Relaxed structures: WMoRu4Ir2

One point defect at a time was put into WMoRu4Ir2: Mo-on-Ir antisite; Ru-on-Ir antisite. The perfect cell has 32 atoms. Its lattice was held, and the atoms relaxed.

A neutral Mo-on-Ir antisite in WMoRu4Ir2 (Amm2), 32-atom cell, relaxed in r2SCAN:
32
Lattice="-4.3562 -5.4625 0 4.3562 -5.4625 0 0 0 9.4922" pbc="T T T"
Ir -2.178 -6.82 0.8
Ir 2.178 -6.817 0.785
Ir -2.178 -4.097 0.792
Ir 2.178 -4.096 0.793
Mo 0.002 -8.191 1.604
Ru 0.002 -5.459 1.574
Ru 4.354 -5.459 1.574
Mo -0.002 -2.729 1.604
Ru 2.178 -8.173 3.145
W 2.178 -5.474 3.148
Ru -2.178 -8.185 3.16
W -2.178 -5.486 3.151
Ru 0.002 -9.573 3.96
Ru 0.006 -6.842 3.954
Ru -0.002 -4.11 3.96
Ru -0.006 -1.379 3.954
Ir -2.178 -6.833 5.515
Ir 2.178 -6.811 5.519
Mo -2.178 -4.082 5.53
Ir 2.178 -4.095 5.543
Ru 0.004 -8.216 6.33
Ru -0.004 -2.753 6.33
Mo 0.035 -5.472 6.367
Mo 4.321 -5.472 6.367
W -2.178 -8.183 7.911
Ru -2.178 -5.435 7.904
Ru 2.178 -5.446 7.909
W -2.178 -2.732 7.924
Ru 0 -9.568 8.684
Ru -0.008 -6.817 8.699
Ru 0 -4.106 8.684
Ru 0.008 -1.355 8.699

A neutral Mo-on-Ir antisite in WMoRu4Ir2 (Amm2), 32-atom cell, relaxed in PBEsol:
32
Lattice="-4.338 -5.4409 0 4.338 -5.4409 0 0 0 9.4509" pbc="T T T"
Ir -2.169 -6.792 0.795
Ir 2.169 -6.788 0.782
Ir -2.169 -4.082 0.789
Ir 2.169 -4.082 0.789
Mo 0.002 -8.159 1.592
Ru 0.002 -5.438 1.567
Ru 4.336 -5.438 1.567
Mo -0.002 -2.718 1.592
Ru -2.169 -8.152 3.149
Ru 2.169 -8.143 3.135
W -2.169 -5.46 3.139
W 2.169 -5.449 3.137
Ru 0.001 -9.532 3.942
Ru 0.006 -6.816 3.938
Ru -0.001 -4.091 3.942
Ru -0.006 -1.375 3.938
Ir -2.169 -6.806 5.492
Ir 2.169 -6.786 5.496
Mo -2.169 -4.067 5.507
Ir 2.169 -4.078 5.517
Ru 0.003 -8.181 6.301
Mo 0.029 -5.449 6.334
Mo 4.309 -5.449 6.334
Ru -0.003 -2.74 6.301
W -2.169 -8.152 7.877
Ru -2.169 -5.418 7.873
Ru 2.169 -5.425 7.877
W -2.169 -2.72 7.888
Ru 0 -9.532 8.648
Ru 0 -4.091 8.648
Ru -0.007 -6.789 8.663
Ru 0.007 -1.348 8.663

A neutral Ru-on-Ir antisite in WMoRu4Ir2 (Amm2), 32-atom cell, relaxed in r2SCAN:
32
Lattice="-4.3562 -5.4625 0 4.3562 -5.4625 0 0 0 9.4922" pbc="T T T"
Ir -2.178 -6.824 0.798
Ir 2.178 -6.823 0.792
Ir -2.178 -4.1 0.794
Ir 2.178 -4.1 0.795
Mo 0.001 -8.192 1.604
Ru 0 -5.461 1.574
Ru 4.356 -5.461 1.574
Mo -0.001 -2.729 1.604
Ru -2.178 -8.192 3.162
W -2.178 -5.457 3.169
W 2.178 -5.465 3.159
Ru -2.178 -2.73 3.162
Ru 0.003 -9.554 3.954
Ru 0.003 -6.837 3.952
Ru -0.003 -4.091 3.954
Ru -0.003 -1.375 3.952
Ir -2.178 -6.833 5.537
Ir 2.178 -6.83 5.538
Ru -2.178 -4.096 5.546
Ir 2.178 -4.094 5.54
Ru 0.004 -8.201 6.32
Mo -4.345 -5.454 6.346
Mo -0.011 -5.454 6.346
Ru -0.004 -2.738 6.32
Ru -2.178 -5.46 7.906
Ru 2.178 -5.46 7.904
W -2.178 -2.739 7.894
W 2.178 -2.732 7.904
Ru 0 -9.569 8.693
Ru -0.001 -6.82 8.695
Ru 0 -4.107 8.693
Ru 0.001 -1.357 8.695

A neutral Ru-on-Ir antisite in WMoRu4Ir2 (Amm2), 32-atom cell, relaxed in PBEsol:
32
Lattice="-4.338 -5.4409 0 4.338 -5.4409 0 0 0 9.4509" pbc="T T T"
Ir -2.169 -6.795 0.793
Ir 2.169 -6.794 0.788
Ir -2.169 -4.086 0.79
Ir 2.169 -4.085 0.791
Mo 0.001 -8.159 1.593
Ru 0 -5.44 1.567
Ru 4.338 -5.44 1.567
Mo -0.001 -2.719 1.593
W 2.169 -5.443 3.147
Ru -2.169 -8.159 3.152
W -2.169 -5.435 3.156
Ru -2.169 -2.72 3.151
Ru 0.003 -9.514 3.938
Ru 0.003 -6.812 3.936
Ru -0.003 -4.073 3.938
Ru -0.003 -1.371 3.936
Ir -2.169 -6.806 5.512
Ir 2.169 -6.806 5.513
Ru -2.169 -4.078 5.52
Ir 2.169 -4.076 5.515
Ru 0.004 -8.168 6.291
Mo -4.328 -5.434 6.316
Mo -0.01 -5.434 6.316
Ru -0.004 -2.727 6.291
Ru -2.169 -5.437 7.873
Ru 2.169 -5.438 7.872
W -2.169 -2.728 7.862
W 2.169 -2.721 7.871
Ru 0 -9.533 8.656
Ru -0.001 -6.791 8.658
Ru 0 -4.093 8.656
Ru 0.001 -1.35 8.658
